Relaxed structures: Ba9Te2Se

In Ba9Te2Se, every Ba atom was replaced by Ca, Sr or Pb. Each began in the structure of Ba9Te2Se, and the atoms and the lattice relaxed within its symmetry.

Ba9Te2Se (C2/m), relaxed in r2SCAN (our DFT code):
{"group": "C2/m", "cell": {"a": 8.119, "b": 14.044, "c": 12.406, "beta": 102.37}, "sites": [["Ba", "2b", 0, 0.5, 0], ["Ba", "4g", 0, 0.1656, 0], ["Ba", "4i", 0.2367, 0.5, 0.6702], ["Ba", "8j", 0.2157, 0.1597, 0.6705], ["Se", "2c", 0, 0, 0.5], ["Te", "4h", 0, 0.3333, 0.5]]}

Ba9Te2Se (C2/m), relaxed in BEEF-vdW (VASP):
{"group": "C2/m", "cell": {"a": 8.12, "b": 14.064, "c": 12.347, "beta": 102.57}, "sites": [["Ba", "2b", 0, 0.5, 0], ["Ba", "4g", 0, 0.1656, 0], ["Ba", "4i", 0.2381, 0.5, 0.6738], ["Ba", "8j", 0.2174, 0.1598, 0.6744], ["Se", "2c", 0, 0, 0.5], ["Te", "4h", 0, 0.3332, 0.5]]}

Ba9Te2Se (C2/m), relaxed in HSE06 (our DFT code):
{"group": "C2/m", "cell": {"a": 8.119, "b": 14.055, "c": 12.369, "beta": 102.5}, "sites": [["Ba", "2b", 0, 0.5, 0], ["Ba", "4g", 0, 0.1655, 0], ["Ba", "4i", 0.2368, 0.5, 0.6706], ["Ba", "8j", 0.2163, 0.1599, 0.671], ["Se", "2c", 0, 0, 0.5], ["Te", "4h", 0, 0.3333, 0.5]]}

Ca9Te2Se (C2/m), relaxed in PBEsol (our DFT code):
{"group": "C2/m", "cell": {"a": 7.1, "b": 12.285, "c": 10.45, "beta": 103.01}, "sites": [["Ca", "2b", 0, 0.5, 0], ["Ca", "4g", 0, 0.1664, 0], ["Ca", "4i", 0.2442, 0.5, 0.6842], ["Ca", "8j", 0.2199, 0.1586, 0.6847], ["Se", "2c", 0, 0, 0.5], ["Te", "4h", 0, 0.3333, 0.5]]}

Ca9Te2Se (C2/m), relaxed in BEEF-vdW (VASP):
{"group": "C2/m", "cell": {"a": 7.286, "b": 12.613, "c": 10.617, "beta": 103.2}, "sites": [["Ca", "2b", 0, 0.5, 0], ["Ca", "4g", 0, 0.1666, 0], ["Ca", "4i", 0.2443, 0.5, 0.6851], ["Ca", "8j", 0.2206, 0.1587, 0.6856], ["Se", "2c", 0, 0, 0.5], ["Te", "4h", 0, 0.3333, 0.5]]}

Ca9Te2Se (C2/m), relaxed in HSE06 (our DFT code):
{"group": "C2/m", "cell": {"a": 7.266, "b": 12.573, "c": 10.576, "beta": 103.19}, "sites": [["Ca", "2b", 0, 0.5, 0], ["Ca", "4g", 0, 0.1663, 0], ["Ca", "4i", 0.2436, 0.5, 0.683], ["Ca", "8j", 0.2198, 0.1587, 0.6834], ["Se", "2c", 0, 0, 0.5], ["Te", "4h", 0, 0.3333, 0.5]]}

Sr9Te2Se (C2/m), relaxed in PBEsol (our DFT code):
{"group": "C2/m", "cell": {"a": 7.544, "b": 13.058, "c": 11.293, "beta": 102.71}, "sites": [["Se", "2c", 0, 0, 0.5], ["Sr", "2b", 0, 0.5, 0], ["Sr", "4g", 0, 0.1664, 0], ["Sr", "4i", 0.2404, 0.5, 0.6785], ["Sr", "8j", 0.2184, 0.1594, 0.679], ["Te", "4h", 0, 0.3333, 0.5]]}

Sr9Te2Se (C2/m), relaxed in BEEF-vdW (VASP):
{"group": "C2/m", "cell": {"a": 7.772, "b": 13.448, "c": 11.483, "beta": 102.9}, "sites": [["Se", "2c", 0, 0, 0.5], ["Sr", "2b", 0, 0.5, 0], ["Sr", "4g", 0, 0.1666, 0], ["Sr", "4i", 0.2404, 0.5, 0.6793], ["Sr", "8j", 0.2189, 0.1596, 0.6798], ["Te", "4h", 0, 0.3333, 0.5]]}

Sr9Te2Se (C2/m), relaxed in HSE06 (our DFT code):
{"group": "C2/m", "cell": {"a": 7.733, "b": 13.374, "c": 11.45, "beta": 102.81}, "sites": [["Se", "2c", 0, 0, 0.5], ["Sr", "2b", 0, 0.5, 0], ["Sr", "4g", 0, 0.1665, 0], ["Sr", "4i", 0.2396, 0.5, 0.6771], ["Sr", "8j", 0.218, 0.1595, 0.6776], ["Te", "4h", 0, 0.3333, 0.5]]}

Pb9Te2Se (C2/m), relaxed in PBEsol (our DFT code) (doubtful: it relaxed to a cell whose proportions differ from the given one's by over 8%):
{"group": "C2/m", "cell": {"a": 6.998, "b": 12.107, "c": 9.123, "beta": 103.83}, "sites": [["Pb", "2b", 0, 0.5, 0], ["Pb", "4g", 0, 0.203, 0], ["Pb", "4i", 0.2253, 0, 0.2532], ["Pb", "8j", 0.22, 0.157, 0.7219], ["Se", "2c", 0, 0, 0.5], ["Te", "4h", 0, 0.3416, 0.5]]}

Pb9Te2Se (C2/m), relaxed in BEEF-vdW (VASP):
{"group": "C2/m", "cell": {"a": 7.264, "b": 12.597, "c": 9.41, "beta": 104.14}, "sites": [["Pb", "2b", 0, 0.5, 0], ["Pb", "4g", 0, 0.2022, 0], ["Pb", "4i", 0.2296, 0, 0.2594], ["Pb", "8j", 0.2209, 0.1571, 0.7193], ["Se", "2c", 0, 0, 0.5], ["Te", "4h", 0, 0.3408, 0.5]]}

Pb9Te2Se (C2/m), relaxed in HSE06 (our DFT code):
{"group": "C2/m", "cell": {"a": 7.125, "b": 12.33, "c": 9.128, "beta": 103.94}, "sites": [["Pb", "2b", 0, 0.5, 0], ["Pb", "4g", 0, 0.2046, 0], ["Pb", "4i", 0.2303, 0, 0.2566], ["Pb", "8j", 0.2205, 0.1562, 0.7216], ["Se", "2c", 0, 0, 0.5], ["Te", "4h", 0, 0.3406, 0.5]]}

Sr9Te2Se (C2/m), held on the lattice of Ba9Te2Se, relaxed in r2SCAN (our DFT code):
{"group": "C2/m", "cell": {"a": 8.117, "b": 14.046, "c": 12.408, "beta": 102.39}, "sites": [["Se", "2c", 0, 0, 0.5], ["Sr", "2b", 0, 0.5, 0], ["Sr", "4g", 0, 0.1661, 0], ["Sr", "4i", 0.2362, 0.5, 0.6652], ["Sr", "8j", 0.2137, 0.1594, 0.6659], ["Te", "4h", 0, 0.3334, 0.5]]}

Sr9Te2Se (C2/m), held on the lattice of Ba9Te2Se, relaxed in PBEsol (our DFT code):
{"group": "C2/m", "cell": {"a": 7.884, "b": 13.654, "c": 12.116, "beta": 102.48}, "sites": [["Se", "2c", 0, 0, 0.5], ["Sr", "2b", 0, 0.5, 0], ["Sr", "4g", 0, 0.166, 0], ["Sr", "4i", 0.2378, 0.5, 0.6673], ["Sr", "8j", 0.2148, 0.1592, 0.6681], ["Te", "4h", 0, 0.3334, 0.5]]}

Sr9Te2Se (C2/m), held on the lattice of Ba9Te2Se, relaxed in BEEF-vdW (VASP):
{"group": "C2/m", "cell": {"a": 8.122, "b": 14.059, "c": 12.343, "beta": 102.52}, "sites": [["Se", "2c", 0, 0, 0.5], ["Sr", "2b", 0, 0.5, 0], ["Sr", "4g", 0, 0.1662, 0], ["Sr", "4i", 0.2377, 0.5, 0.669], ["Sr", "8j", 0.2153, 0.1594, 0.6697], ["Te", "4h", 0, 0.3334, 0.5]]}

Sr9Te2Se (C2/m), held on the lattice of Ba9Te2Se, relaxed in HSE06 (our DFT code):
{"group": "C2/m", "cell": {"a": 8.119, "b": 14.054, "c": 12.368, "beta": 102.49}, "sites": [["Se", "2c", 0, 0, 0.5], ["Sr", "2b", 0, 0.5, 0], ["Sr", "4g", 0, 0.1663, 0], ["Sr", "4i", 0.2367, 0.5, 0.6656], ["Sr", "8j", 0.2139, 0.1593, 0.6665], ["Te", "4h", 0, 0.3334, 0.5]]}
